Relaxed structures: WMo2VTe8

One point defect at a time was put into WMo2VTe8: Te-on-Mo antisite (site 1 of 2); Te-on-Mo antisite (site 2 of 2). The perfect cell has 24 atoms. Its lattice was held, and the atoms relaxed.

WMo2VTe8 (P1), spin-polarized, relaxed in r2SCAN+rVV10:
24
Lattice="0 7.0973 0 1.2742 3.5486 -6.0448 -14.4067 -1.7743 0.1192" pbc="T T T"
Te -7.728 3.549 -5.839
Te -7.728 7.098 -5.839
Te -0.634 5.323 -5.403
Te -0.634 8.871 -5.403
Mo -2.589 3.548 -4.777
Mo -2.589 7.097 -4.777
Mo -9.903 3.549 -4.193
Mo -9.903 7.098 -4.193
Te -11.869 1.775 -3.558
Te -11.869 5.324 -3.558
Te -4.736 3.548 -3.079
Te -4.736 7.097 -3.079
Te -8.361 1.775 -2.822
Te -8.361 5.324 -2.822
Te -1.308 3.548 -2.357
Te -1.308 7.096 -2.357
V -3.233 1.774 -1.717
V -3.233 5.322 -1.717
W -10.536 1.775 -1.181
W -10.536 5.323 -1.181
Te -12.5 0 -0.534
Te -12.5 3.549 -0.534
Te -5.399 1.774 -0.094
Te -5.399 5.323 -0.094

WMo2VTe8 (started in P1), spin-polarized, relaxed in rVV10 (doubtful: it relaxed to a cell whose proportions differ from the given one's by over 8%):
{"group": "Cm", "cell": {"a": 28.794, "b": 3.607, "c": 6.272, "beta": 102.58}, "sites": [["Mo", "2a", 0.1249, 0.5, 0.2918], ["Mo", "2a", 0.375, 0.5, 0.2049], ["Te", "2a", 0.0601, 0, 0.393], ["Te", "2a", 0.0603, 0.5, 0.8932], ["Te", "2a", 0.1897, 0.5, 0.0232], ["Te", "2a", 0.1898, 0, 0.522], ["Te", "2a", 0.3107, 0, 0.9747], ["Te", "2a", 0.3121, 0.5, 0.4834], ["Te", "2a", 0.4378, 0.5, 0.6089], ["Te", "2a", 0.4392, 0, 0.1033], ["V", "2a", 0.375, 0, 0.7117], ["W", "2a", 0.125, 0, 0.7899]]}

A neutral Te-on-Mo antisite (site 1 of 2) in WMo2VTe8 (P1), 24-atom cell, spin-polarized, relaxed in r2SCAN+rVV10:
24
Lattice="0 7.0973 0 1.2742 3.5486 -6.0448 -14.4067 -1.7743 0.1192" pbc="T T T"
Te -7.939 7.21 -5.953
Te -7.635 3.665 -5.888
Te -0.63 8.884 -5.467
Te -0.634 5.328 -5.416
Mo -2.574 3.539 -4.78
Mo -2.555 7.135 -4.783
Mo -9.975 7.316 -3.9
Te -9.987 2.962 -3.83
Te -11.965 5.465 -3.638
Te -12.444 1.41 -3.446
Te -4.727 3.548 -3.093
Te -4.704 7.112 -3.122
Te -8.25 5.47 -2.864
Te -7.895 1.397 -2.499
Te -1.336 3.575 -2.354
Te -1.285 7.114 -2.366
V -3.226 1.778 -1.734
V -3.249 5.348 -1.748
W -10.479 1.617 -1.491
W -10.499 5.678 -1.386
Te -12.574 0.113 -0.616
Te -12.275 3.662 -0.552
Te -5.352 1.8 -0.07
Te -5.402 5.335 -0.111

A neutral Te-on-Mo antisite (site 1 of 2) in WMo2VTe8 (P1), 24-atom cell, spin-polarized, relaxed in rVV10 (doubtful: it relaxed to a cell whose proportions differ from the given one's by over 8%):
24
Lattice="0 7.2131 0 1.2935 3.6065 -6.137 -14.3958 -1.8033 0.1693" pbc="T T T"
Te -7.88 7.327 -5.99
Te -7.578 3.731 -5.942
Te -0.573 9.008 -5.562
Te -0.587 5.411 -5.504
Mo -2.55 3.573 -4.879
Mo -2.531 7.252 -4.831
Te -9.969 3.027 -3.858
Mo -9.957 7.452 -3.914
Te -11.966 5.562 -3.64
Te -12.471 1.483 -3.469
Te -4.712 7.213 -3.154
Te -4.702 3.594 -3.123
Te -8.216 5.568 -2.859
Te -7.832 1.469 -2.515
Te -1.351 3.62 -2.389
Te -1.248 7.213 -2.384
V -3.218 1.756 -1.736
V -3.247 5.457 -1.747
W -10.465 1.658 -1.476
W -10.491 5.754 -1.347
Te -12.592 0.12 -0.595
Te -12.303 3.721 -0.511
Te -5.36 1.827 -0.069
Te -5.43 5.4 -0.119

A neutral Te-on-Mo antisite (site 2 of 2) in WMo2VTe8 (P1), 24-atom cell, spin-polarized, relaxed in r2SCAN+rVV10 (doubtful):
24
Lattice="0 7.0973 0 1.2742 3.5486 -6.0448 -14.4067 -1.7743 0.1192" pbc="T T T"
Te -7.742 3.536 -5.829
Te -7.743 7.088 -5.817
Te -0.319 5.528 -5.52
Te -0.712 8.712 -5.503
Mo -2.603 6.923 -4.765
Te -2.668 4.14 -4.454
Mo -9.918 3.544 -4.178
Mo -9.924 7.078 -4.184
Te -11.881 1.762 -3.547
Te -11.883 5.314 -3.537
Te -4.757 7.088 -3.079
Te -5.02 3.48 -2.897
Te -8.395 1.754 -2.821
Te -8.371 5.316 -2.808
Te -1.312 7.089 -2.353
Te -1.143 3.479 -2.08
V -3.214 5.248 -1.859
V -3.26 1.761 -1.648
W -10.549 1.771 -1.166
W -10.541 5.302 -1.17
Te -12.488 -0.02 -0.524
Te -12.516 3.542 -0.522
Te -5.663 1.976 -0.333
Te -5.31 5.163 -0.162

A neutral Te-on-Mo antisite (site 2 of 2) in WMo2VTe8 (P1), 24-atom cell, spin-polarized, relaxed in rVV10 (doubtful: it relaxed to a cell whose proportions differ from the given one's by over 8%):
24
Lattice="0 7.2131 0 1.2935 3.6065 -6.137 -14.3958 -1.8033 0.1693" pbc="T T T"
Te -7.683 3.589 -5.886
Te -7.681 7.198 -5.87
Te -0.262 5.594 -5.594
Te -0.661 8.906 -5.548
Mo -2.568 7.048 -4.909
Te -2.656 4.229 -4.487
Mo -9.896 3.599 -4.21
Mo -9.906 7.184 -4.222
Te -11.89 1.786 -3.571
Te -11.895 5.395 -3.558
Te -4.705 7.202 -3.097
Te -5.028 3.53 -2.93
Te -8.353 1.772 -2.841
Te -8.318 5.401 -2.824
Te -1.342 7.203 -2.389
Te -1.113 3.529 -2.105
V -3.219 5.277 -1.815
V -3.262 1.847 -1.619
W -10.535 1.797 -1.153
W -10.519 5.379 -1.159
Te -12.497 -0.031 -0.506
Te -12.537 3.597 -0.504
Te -5.696 1.984 -0.33
Te -5.348 5.299 -0.129
